Triclinic Rb2MnFe3F10 from first principles

The starting structure is that of Cs2Cu3NiF10 (P-1), with Cu replaced by Fe, Ni replaced by Mn, and Cs replaced by Rb.

VASP relaxed the atoms and the lattice in PBE+U, with PBE PAW potentials (F, Mn_pv, Fe_pv, Rb_sv), a 520 eV cutoff, Gaussian smearing of 0.05 eV, U = 3.9 eV on Mn d, U = 5.3 eV on Fe d and 4×4×4 k-points along the computed cell's own vectors. r2SCAN was run once at that geometry, with no U, from the same starting spins. The spins are collinear and spin–orbit coupling is left out, so no moment has an orbital part. An atom's moment is the part within a sphere round it, so the atoms' moments needn't add up to the cell's. In a test, such moments on V to Ni lay typically 0.2 to 0.4 μB from measured ordered moments. In a test, a search of spin orders like the one below ended with antiparallel spins for three in four known antiferromagnets, and with parallel ones for seven in eight ferromagnets.

Computing times, on virtual CPUs of a shared server
Method | k-points | Work | Runs | Total CPU time
PBE+U (VASP) | 4×4×4 | 1 cell of 16 atoms, relaxed | 7 | 13 h
r2SCAN (VASP) | 4×4×4 | 1 cell of 16 atoms, fixed geometry | 1 | 3.8 h
A total includes any relaxation, mostly from another method's geometry, and further runs for band edges, spin states, other properties or references, whose cells and meshes can differ.

The PBE+U formation energy is against the pure elements, each relaxed by the same method but with no U on Mn or Fe. It includes the fitted corrections of Wang et al. (2021) that the Materials Project uses: −0.462 eV for each F, −1.668 eV for each Mn and −2.256 eV for each Fe. In a test on known compounds, such values lay typically 0.05 eV per atom from measured enthalpies, and over 0.18 in one case of ten. It doesn't show whether the crystal is stable against other compounds.

Property | Method and value
Net spin moment of the 16-atom cell | PBE+U gives 1.00 μB, r2SCAN gives 0.94 μB
Formation energy | PBE+U gives −2.754 eV/atom
Volume | PBE+U gives 16.99 Å³ per atom

In PBE+U the state given has antiparallel spins that don't cancel, and a gap at the computed k-points. Its spins started with sizes of 5 μB on Mn and 5 μB on Fe. The crystal was first relaxed from a start with parallel spins, and two other patterns of signs were then tried at that geometry. The lower lay 12 meV per atom of Fe or Mn below the first state, so it was relaxed in its turn and is the one given. The first had parallel spins, with a net moment of 17.00 μB for this cell. An order that wasn't tried may lie lower. The relaxation kept the symmetry of the atoms and their starting spins. Any distortions of under 0.02 Å were then averaged out.

The crystal is triclinic, P-1 (No. 2), with a = 6.578 Å, b = 7.276 Å, c = 7.480 Å, α = 95.6°, β = 115.9°, γ = 115.6°. These and the sites are of the conventional cell, and the computed one has 16 atoms.

Element | Site | Position | Spin moment in PBE+U (μB) | Spin moment in r2SCAN (μB)
F | 2i | 0.8848, 0.2261, 0.0560 | 0.01 | 0.01
F | 2i | 0.1860, 0.0438, 0.3108 | −0.01 | −0.02
F | 2i | 0.6742, 0.0601, 0.3150 | −0.01 | −0.02
F | 2i | 0.2536, 0.6517, 0.3073 | 0.05 | 0.08
F | 2i | 0.3717, 0.2235, 0.0306 | −0.04 | −0.06
Mn | 1f | 1/2, 0, 1/2 | 4.67 | 4.61
Fe | 1a | 0, 0, 0 | −3.78 | −3.70
Fe | 1d | 1/2, 0, 0 | −3.78 | −3.70
Fe | 1c | 0, 1/2, 0 | 3.78 | 3.67
Rb | 2i | 0.2379, 0.3359, 0.6357 | 0.00 | 0.00